Relaxed structures: Cs2LaRuO6

In Cs2LaRuO6, a fraction x of the Cs atoms was replaced by Na. Every composition used one cell of 20 atoms with 4 of these sites, and the atoms and the lattice relaxed.

Cs2LaRuO6 (I4/mmm), relaxed in r2SCAN (VASP):
{"group": "I4/mmm", "cell": {"a": 6.13, "c": 8.667}, "sites": [["Cs", "4d", 0, 0.5, 0.25], ["La", "2a", 0, 0, 0], ["O", "4e", 0, 0, 0.2811], ["O", "8h", 0.2188, 0.2188, 0.5], ["Ru", "2b", 0, 0, 0.5]]}

Cs2LaRuO6 (I4/mmm), relaxed in PBEsol (VASP):
{"group": "I4/mmm", "cell": {"a": 6.08, "c": 8.595}, "sites": [["Cs", "4d", 0, 0.5, 0.25], ["La", "2a", 0, 0, 0], ["O", "4e", 0, 0, 0.28], ["O", "8h", 0.2199, 0.2199, 0.5], ["Ru", "2b", 0, 0, 0.5]]}

Cs2LaRuO6 (I4/mmm), relaxed in N12 (VASP):
{"group": "I4/mmm", "cell": {"a": 6.09, "c": 8.6}, "sites": [["Cs", "4d", 0, 0.5, 0.25], ["La", "2a", 0, 0, 0], ["O", "4e", 0, 0, 0.2799], ["O", "8h", 0.2194, 0.2194, 0.5], ["Ru", "2b", 0, 0, 0.5]]}

Cs3NaLa2Ru2O12 (P-4m2), relaxed in PBEsol (VASP):
{"group": "P-4m2", "cell": {"a": 6.04, "c": 8.549}, "sites": [["Cs", "1b", 0.5, 0.5, 0], ["Cs", "1c", 0.5, 0.5, 0.5], ["Cs", "1d", 0, 0, 0.5], ["La", "2g", 0, 0.5, 0.2483], ["Na", "1a", 0, 0, 0], ["O", "2g", 0, 0.5, 0.5349], ["O", "2g", 0, 0.5, 0.9753], ["O", "8l", 0.2188, 0.2773, 0.7569], ["Ru", "2g", 0, 0.5, 0.7552]]}

Cs3NaLa2Ru2O12 (P-4m2), relaxed in N12 (VASP):
{"group": "P-4m2", "cell": {"a": 6.04, "c": 8.568}, "sites": [["Cs", "1b", 0.5, 0.5, 0], ["Cs", "1c", 0.5, 0.5, 0.5], ["Cs", "1d", 0, 0, 0.5], ["La", "2g", 0, 0.5, 0.2469], ["Na", "1a", 0, 0, 0], ["O", "2g", 0, 0.5, 0.5363], ["O", "2g", 0, 0.5, 0.9747], ["O", "8l", 0.2186, 0.2771, 0.7574], ["Ru", "2g", 0, 0.5, 0.7553]]}

CsNaLaRuO6 (F-43m), relaxed in PBEsol (VASP):
{"group": "F-43m", "cell": {"a": 8.494}, "sites": [["Cs", "4d", 0.25, 0.25, 0.75], ["La", "4a", 0, 0, 0], ["Na", "4c", 0.25, 0.25, 0.25], ["O", "24f", 0, 0, 0.2787], ["Ru", "4b", 0, 0, 0.5]]}

CsNaLaRuO6 (started in F-43m), relaxed in N12 (VASP):
{"group": "I-4m2", "cell": {"a": 6.007, "c": 8.484}, "sites": [["Cs", "2c", 0, 0.5, 0.25], ["La", "2a", 0, 0, 0], ["Na", "2d", 0, 0.5, 0.75], ["O", "4e", 0, 0, 0.2783], ["O", "8g", 0.2209, 0.2209, 0.5], ["Ru", "2b", 0, 0, 0.5]]}

CsNa3La2Ru2O12 (P-4m2), unstable to distortion according to a learned potential, relaxed in PBEsol (VASP):
{"group": "P-4m2", "cell": {"a": 5.962, "c": 8.44}, "sites": [["Cs", "1d", 0, 0, 0.5], ["La", "2g", 0, 0.5, 0.2529], ["Na", "1a", 0, 0, 0], ["Na", "1b", 0.5, 0.5, 0], ["Na", "1c", 0.5, 0.5, 0.5], ["O", "2g", 0, 0.5, 0.5362], ["O", "2g", 0, 0.5, 0.9793], ["O", "8l", 0.2238, 0.2792, 0.7598], ["Ru", "2g", 0, 0.5, 0.7595]]}

CsNa3La2Ru2O12 (P-4m2), unstable to distortion according to a learned potential, relaxed in N12 (VASP):
{"group": "P-4m2", "cell": {"a": 5.956, "c": 8.434}, "sites": [["Cs", "1d", 0, 0, 0.5], ["La", "2g", 0, 0.5, 0.2503], ["Na", "1a", 0, 0, 0], ["Na", "1b", 0.5, 0.5, 0], ["Na", "1c", 0.5, 0.5, 0.5], ["O", "2g", 0, 0.5, 0.5356], ["O", "2g", 0, 0.5, 0.9779], ["O", "8l", 0.2238, 0.2795, 0.7596], ["Ru", "2g", 0, 0.5, 0.7581]]}

Na2LaRuO6 (I4/mmm), relaxed in r2SCAN (VASP):
{"group": "I4/mmm", "cell": {"a": 5.951, "c": 8.419}, "sites": [["La", "2a", 0, 0, 0], ["Na", "4d", 0, 0.5, 0.25], ["O", "4e", 0, 0, 0.2781], ["O", "8h", 0.222, 0.222, 0.5], ["Ru", "2b", 0, 0, 0.5]]}

Na2LaRuO6 (I4/mmm), relaxed in PBEsol (VASP):
{"group": "I4/mmm", "cell": {"a": 5.93, "c": 8.388}, "sites": [["La", "2a", 0, 0, 0], ["Na", "4d", 0, 0.5, 0.25], ["O", "4e", 0, 0, 0.2775], ["O", "8h", 0.2226, 0.2226, 0.5], ["Ru", "2b", 0, 0, 0.5]]}

Na2LaRuO6 (I4/mmm), relaxed in N12 (VASP):
{"group": "I4/mmm", "cell": {"a": 5.919, "c": 8.365}, "sites": [["La", "2a", 0, 0, 0], ["Na", "4d", 0, 0.5, 0.25], ["O", "4e", 0, 0, 0.277], ["O", "8h", 0.2224, 0.2224, 0.5], ["Ru", "2b", 0, 0, 0.5]]}
